Relaxed structures: Al2GaNP2

In Al2GaNP2, every P atom was replaced by As or Sb. Each began in the structure of Al2GaNP2, and the atoms and the lattice relaxed within its symmetry.

Al2GaNP2 (P3m1), relaxed in PBEsol (VASP):
{"group": "P3m1", "cell": {"a": 3.643, "c": 8.969}, "sites": [["Al", "1a", 0, 0, 0.9983], ["Al", "1b", "1/3", "2/3", 0.6318], ["Ga", "1c", "2/3", "1/3", 0.3606], ["N", "1b", "1/3", "2/3", 0.4219], ["P", "1a", 0, 0, 0.737], ["P", "1c", "2/3", "1/3", 0.1003]]}

Al2GaNP2 (P3m1), relaxed in r2SCAN (VASP):
{"group": "P3m1", "cell": {"a": 3.652, "c": 8.944}, "sites": [["Al", "1a", 0, 0, 0.9985], ["Al", "1b", "1/3", "2/3", 0.633], ["Ga", "1c", "2/3", "1/3", 0.36], ["N", "1b", "1/3", "2/3", 0.4232], ["P", "1a", 0, 0, 0.7365], ["P", "1c", "2/3", "1/3", 0.0989]]}

Al2GaNAs2 (P3m1), unstable to distortion according to a learned potential, relaxed in PBEsol (VASP):
{"group": "P3m1", "cell": {"a": 3.748, "c": 9.251}, "sites": [["Al", "1a", 0, 0, 0.9981], ["Al", "1b", "1/3", "2/3", 0.6248], ["As", "1a", 0, 0, 0.7354], ["As", "1c", "2/3", "1/3", 0.1033], ["Ga", "1c", "2/3", "1/3", 0.3662], ["N", "1b", "1/3", "2/3", 0.4222]]}

Al2GaNAs2 (P3m1), unstable to distortion according to a learned potential, relaxed in PBE (CP2K):
{"group": "P3m1", "cell": {"a": 3.805, "c": 9.31}, "sites": [["Al", "1a", 0, 0, 0.9983], ["Al", "1b", "1/3", "2/3", 0.6264], ["As", "1a", 0, 0, 0.7346], ["As", "1c", "2/3", "1/3", 0.1004], ["Ga", "1c", "2/3", "1/3", 0.3657], ["N", "1b", "1/3", "2/3", 0.4245]]}

Al2GaNSb2 (P3m1), unstable to distortion according to a learned potential, relaxed in PBEsol (VASP):
{"group": "P3m1", "cell": {"a": 3.963, "c": 10.027}, "sites": [["Al", "1a", 0, 0, 0.9955], ["Al", "1b", "1/3", "2/3", 0.6067], ["Ga", "1c", "2/3", "1/3", 0.3797], ["N", "1b", "1/3", "2/3", 0.422], ["Sb", "1a", 0, 0, 0.7328], ["Sb", "1c", "2/3", "1/3", 0.1133]]}

Al2GaNSb2 (P3m1), unstable to distortion according to a learned potential, relaxed in r2SCAN (VASP):
{"group": "P3m1", "cell": {"a": 4.013, "c": 9.933}, "sites": [["Al", "1a", 0, 0, 0.9975], ["Al", "1b", "1/3", "2/3", 0.6102], ["Ga", "1c", "2/3", "1/3", 0.3763], ["N", "1b", "1/3", "2/3", 0.4241], ["Sb", "1a", 0, 0, 0.7323], ["Sb", "1c", "2/3", "1/3", 0.1095]]}

Al2GaNAs2 (P3m1), held on the lattice of Al2GaNP2, relaxed in PBEsol (VASP):
{"group": "P3m1", "cell": {"a": 3.644, "c": 8.964}, "sites": [["Al", "1a", 0, 0, 0.998], ["Al", "1b", "1/3", "2/3", 0.6242], ["As", "1a", 0, 0, 0.736], ["As", "1c", "2/3", "1/3", 0.1054], ["Ga", "1c", "2/3", "1/3", 0.3679], ["N", "1b", "1/3", "2/3", 0.4185]]}

Al2GaNAs2 (P3m1), held on the lattice of Al2GaNP2, relaxed in PBE (CP2K):
{"group": "P3m1", "cell": {"a": 3.688, "c": 9.009}, "sites": [["Al", "1a", 0, 0, 0.9983], ["Al", "1b", "1/3", "2/3", 0.6259], ["As", "1a", 0, 0, 0.7353], ["As", "1c", "2/3", "1/3", 0.1027], ["Ga", "1c", "2/3", "1/3", 0.3672], ["N", "1b", "1/3", "2/3", 0.4206]]}
